Relaxed structures: ZnTe

Shear strain was applied to ZnTe between [0001] and [1-100]. The strain is the decrease of the right angle between them, in hundredths of a radian. Only the atoms relaxed in the strained cells.

ZnTe (P6422), relaxed in optB86b-vdW (VASP):
{"group": "P6_422", "cell": {"a": 4.306, "c": 9.722}, "sites": [["Te", "3d", 0, 0.5, "5/6"], ["Zn", "3c", 0, 0.5, "1/3"]]}

ZnTe (P6422), relaxed in rSCAN (VASP):
{"group": "P6_422", "cell": {"a": 4.302, "c": 9.712}, "sites": [["Te", "3d", 0, 0.5, "5/6"], ["Zn", "3c", 0, 0.5, "1/3"]]}

ZnTe (P6422), relaxed in r2SCANh (VASP):
{"group": "P6_422", "cell": {"a": 4.283, "c": 9.74}, "sites": [["Te", "3d", 0, 0.5, "5/6"], ["Zn", "3c", 0, 0.5, "1/3"]]}

ZnTe (P6422), +2.25% shear strain between [0001] and [1-100], relaxed in HSE06 (our DFT code):
{"group": "C2", "cell": {"a": 7.471, "b": 4.313, "c": 9.73, "beta": 91.29}, "sites": [["Te", "2b", 0, 0.4983, 0.5], ["Te", "4c", 0.2495, 0.2498, 0.8333], ["Zn", "2a", 0, 0.4975, 0], ["Zn", "4c", 0.2484, 0.2523, 0.3333]]}

ZnTe (P6422), +2.25% shear strain between [0001] and [1-100], relaxed in PBEsol (our DFT code):
{"group": "C2", "cell": {"a": 7.385, "b": 4.264, "c": 9.571, "beta": 91.29}, "sites": [["Te", "2b", 0, 0.4984, 0.5], ["Te", "4c", 0.2494, 0.2502, 0.8333], ["Zn", "2a", 0, 0.4965, 0], ["Zn", "4c", 0.2481, 0.2523, 0.3333]]}

ZnTe (P6422), +2.25% shear strain between [0001] and [1-100], relaxed in r2SCAN (our DFT code):
{"group": "C2", "cell": {"a": 7.446, "b": 4.299, "c": 9.718, "beta": 91.29}, "sites": [["Te", "2b", 0, 0.4985, 0.5], ["Te", "4c", 0.2496, 0.2497, 0.8333], ["Zn", "2a", 0, 0.4976, 0], ["Zn", "4c", 0.2484, 0.2523, 0.3333]]}

ZnTe (P6422), +2.25% shear strain between [0001] and [1-100], relaxed in rSCAN (VASP):
{"group": "C2", "cell": {"a": 7.452, "b": 4.302, "c": 9.713, "beta": 91.29}, "sites": [["Te", "2b", 0, 0.4995, 0.5], ["Te", "4c", 0.2497, 0.2498, 0.8332], ["Zn", "2a", 0, 0.4979, 0], ["Zn", "4c", 0.2471, 0.2515, 0.3336]]}

ZnTe (P6422), +2.25% shear strain between [0001] and [1-100], relaxed in r2SCANh (VASP):
{"group": "C2", "cell": {"a": 7.418, "b": 4.283, "c": 9.743, "beta": 91.29}, "sites": [["Te", "2b", 0, 0.4982, 0.5], ["Te", "4c", 0.2494, 0.2497, 0.8333], ["Zn", "2a", 0, 0.4983, 0], ["Zn", "4c", 0.2485, 0.2521, 0.3332]]}

ZnTe (P6422), +4.5% shear strain between [0001] and [1-100], relaxed in HSE06 (our DFT code):
{"group": "C2", "cell": {"a": 7.473, "b": 4.313, "c": 9.732, "beta": 92.58}, "sites": [["Te", "2b", 0, 0.4967, 0.5], ["Te", "4c", 0.249, 0.2497, 0.8332], ["Zn", "2a", 0, 0.4948, 0], ["Zn", "4c", 0.2468, 0.2546, "1/3"]]}

ZnTe (P6422), +4.5% shear strain between [0001] and [1-100], relaxed in PBEsol (our DFT code):
{"group": "C2", "cell": {"a": 7.387, "b": 4.264, "c": 9.573, "beta": 92.58}, "sites": [["Te", "2b", 0, 0.4969, 0.5], ["Te", "4c", 0.2488, 0.2505, 0.8332], ["Zn", "2a", 0, 0.4927, 0], ["Zn", "4c", 0.2461, 0.2547, 0.3333]]}

ZnTe (P6422), +4.5% shear strain between [0001] and [1-100], relaxed in r2SCAN (our DFT code):
{"group": "C2", "cell": {"a": 7.447, "b": 4.299, "c": 9.72, "beta": 92.58}, "sites": [["Te", "2b", 0, 0.497, 0.5], ["Te", "4c", 0.2492, 0.2494, 0.8332], ["Zn", "2a", 0, 0.495, 0], ["Zn", "4c", 0.2468, 0.2546, 0.3333]]}

ZnTe (P6422), +4.5% shear strain between [0001] and [1-100], relaxed in rSCAN (VASP):
{"group": "C2", "cell": {"a": 7.453, "b": 4.302, "c": 9.715, "beta": 92.58}, "sites": [["Te", "2b", 0, 0.4968, 0.5], ["Te", "4c", 0.2492, 0.2495, 0.8331], ["Zn", "2a", 0, 0.4945, 0], ["Zn", "4c", 0.2472, 0.2548, 0.3337]]}

ZnTe (P6422), +4.5% shear strain between [0001] and [1-100], relaxed in r2SCANh (VASP):
{"group": "C2", "cell": {"a": 7.42, "b": 4.283, "c": 9.744, "beta": 92.58}, "sites": [["Te", "2b", 0, 0.4965, 0.5], ["Te", "4c", 0.2492, 0.2496, 0.8333], ["Zn", "2a", 0, 0.4941, 0], ["Zn", "4c", 0.2473, 0.2551, 0.3332]]}

ZnTe (P6422), +6.75% shear strain between [0001] and [1-100], relaxed in HSE06 (our DFT code):
{"group": "C2", "cell": {"a": 7.475, "b": 4.313, "c": 9.735, "beta": 93.87}, "sites": [["Te", "2b", 0, 0.4953, 0.5], ["Te", "4c", 0.2485, 0.2495, 0.833], ["Zn", "2a", 0, 0.4918, 0], ["Zn", "4c", 0.2451, 0.257, "1/3"]]}

ZnTe (P6422), +6.75% shear strain between [0001] and [1-100], relaxed in PBEsol (our DFT code):
{"group": "C2", "cell": {"a": 7.389, "b": 4.264, "c": 9.576, "beta": 93.87}, "sites": [["Te", "2b", 0, 0.4956, 0.5], ["Te", "4c", 0.2483, 0.2508, 0.8332], ["Zn", "2a", 0, 0.4884, 0], ["Zn", "4c", 0.244, 0.2572, 0.3332]]}

ZnTe (P6422), +6.75% shear strain between [0001] and [1-100], relaxed in r2SCAN (our DFT code):
{"group": "C2", "cell": {"a": 7.45, "b": 4.299, "c": 9.723, "beta": 93.87}, "sites": [["Te", "2b", 0, 0.4958, 0.5], ["Te", "4c", 0.2488, 0.2492, 0.833], ["Zn", "2a", 0, 0.492, 0], ["Zn", "4c", 0.2452, 0.257, 0.3333]]}

ZnTe (P6422), +6.75% shear strain between [0001] and [1-100], relaxed in optB86b-vdW (VASP):
{"group": "C2", "cell": {"a": 7.462, "b": 4.305, "c": 9.727, "beta": 93.87}, "sites": [["Te", "2b", 0, 0.4945, 0.5], ["Te", "4c", 0.2479, 0.25, 0.8331], ["Zn", "2a", 0, 0.4919, 0], ["Zn", "4c", 0.2446, 0.2569, 0.3333]]}

ZnTe (P6422), +6.75% shear strain between [0001] and [1-100], relaxed in r2SCANh (VASP):
{"group": "C2", "cell": {"a": 7.422, "b": 4.283, "c": 9.747, "beta": 93.87}, "sites": [["Te", "2b", 0, 0.494, 0.5], ["Te", "4c", 0.2487, 0.2493, 0.833], ["Zn", "2a", 0, 0.4923, 0], ["Zn", "4c", 0.2465, 0.2575, 0.3334]]}
